Relaxed structures: CdO

Hydrostatic pressure was applied to CdO. The atoms and the lattice relaxed at each pressure.

CdO (Fm-3m), relaxed in SCAN (GPAW):
{"group": "Fm-3m", "cell": {"a": 4.7}, "sites": [["Cd", "4a", 0, 0, 0], ["O", "4b", 0, 0, 0.5]]}

CdO (Fm-3m), at 4 GPa, relaxed in r2SCAN (VASP):
{"group": "Fm-3m", "cell": {"a": 4.685}, "sites": [["Cd", "4a", 0, 0, 0], ["O", "4b", 0, 0, 0.5]]}

CdO (Fm-3m), at 4 GPa, relaxed in LDA (GPAW):
{"group": "Fm-3m", "cell": {"a": 4.595}, "sites": [["Cd", "4a", 0, 0, 0], ["O", "4b", 0, 0, 0.5]]}

CdO (Fm-3m), at 4 GPa, relaxed in SCAN (GPAW):
{"group": "Fm-3m", "cell": {"a": 4.661}, "sites": [["Cd", "4a", 0, 0, 0], ["O", "4b", 0, 0, 0.5]]}

CdO (Fm-3m), at 4 GPa, relaxed in PBE (SIESTA):
{"group": "Fm-3m", "cell": {"a": 4.731}, "sites": [["Cd", "4a", 0, 0, 0], ["O", "4b", 0, 0, 0.5]]}

CdO (Fm-3m), at 8 GPa, relaxed in r2SCAN (VASP):
{"group": "Fm-3m", "cell": {"a": 4.65}, "sites": [["Cd", "4a", 0, 0, 0], ["O", "4b", 0, 0, 0.5]]}

CdO (Fm-3m), at 8 GPa, relaxed in LDA (GPAW):
{"group": "Fm-3m", "cell": {"a": 4.563}, "sites": [["Cd", "4a", 0, 0, 0], ["O", "4b", 0, 0, 0.5]]}

CdO (Fm-3m), at 8 GPa, relaxed in SCAN (GPAW):
{"group": "Fm-3m", "cell": {"a": 4.626}, "sites": [["Cd", "4a", 0, 0, 0], ["O", "4b", 0, 0, 0.5]]}

CdO (Fm-3m), at 8 GPa, relaxed in PBE (SIESTA):
{"group": "Fm-3m", "cell": {"a": 4.691}, "sites": [["Cd", "4a", 0, 0, 0], ["O", "4b", 0, 0, 0.5]]}

CdO (Fm-3m), at 16 GPa, relaxed in r2SCAN (VASP):
{"group": "Fm-3m", "cell": {"a": 4.589}, "sites": [["Cd", "4a", 0, 0, 0], ["O", "4b", 0, 0, 0.5]]}

CdO (Fm-3m), at 16 GPa, relaxed in PBEsol (VASP):
{"group": "Fm-3m", "cell": {"a": 4.57}, "sites": [["Cd", "4a", 0, 0, 0], ["O", "4b", 0, 0, 0.5]]}

CdO (Fm-3m), at 16 GPa, relaxed in LDA (GPAW):
{"group": "Fm-3m", "cell": {"a": 4.508}, "sites": [["Cd", "4a", 0, 0, 0], ["O", "4b", 0, 0, 0.5]]}

CdO (Fm-3m), at 16 GPa, relaxed in SCAN (GPAW):
{"group": "Fm-3m", "cell": {"a": 4.566}, "sites": [["Cd", "4a", 0, 0, 0], ["O", "4b", 0, 0, 0.5]]}

CdO (Fm-3m), at 16 GPa, relaxed in PBE (SIESTA):
{"group": "Fm-3m", "cell": {"a": 4.622}, "sites": [["Cd", "4a", 0, 0, 0], ["O", "4b", 0, 0, 0.5]]}
